Relaxed structures: HgIn2Te4

In HgIn2Te4, every Te atom was replaced by S or Se. Each began in the structure of HgIn2Te4, and the atoms and the lattice relaxed within its symmetry.

HgIn2Te4 (I-4), relaxed in PBEsol+D3 (SIESTA):
{"group": "I-4", "cell": {"a": 6.147, "c": 12.329}, "sites": [["Hg", "2a", 0, 0, 0], ["In", "2b", 0, 0, 0.5], ["In", "2d", 0, 0.5, 0.75], ["Te", "8g", 0.2128, 0.2854, 0.3583]]}

HgIn2S4 (I-4), relaxed in PBEsol (VASP):
{"group": "I-4", "cell": {"a": 5.647, "c": 11.086}, "sites": [["Hg", "2a", 0, 0, 0], ["In", "2b", 0, 0, 0.5], ["In", "2d", 0, 0.5, 0.75], ["S", "8g", 0.2261, 0.2617, 0.3629]]}

HgIn2S4 (I-4), relaxed in PBEsol+D3 (SIESTA):
{"group": "I-4", "cell": {"a": 5.556, "c": 10.983}, "sites": [["Hg", "2a", 0, 0, 0], ["In", "2b", 0, 0, 0.5], ["In", "2d", 0, 0.5, 0.75], ["S", "8g", 0.216, 0.2731, 0.3585]]}

HgIn2Se4 (I-4), relaxed in PBEsol+D3 (SIESTA):
{"group": "I-4", "cell": {"a": 5.754, "c": 11.533}, "sites": [["Hg", "2a", 0, 0, 0], ["In", "2b", 0, 0, 0.5], ["In", "2d", 0, 0.5, 0.75], ["Se", "8g", 0.2116, 0.2803, 0.3571]]}
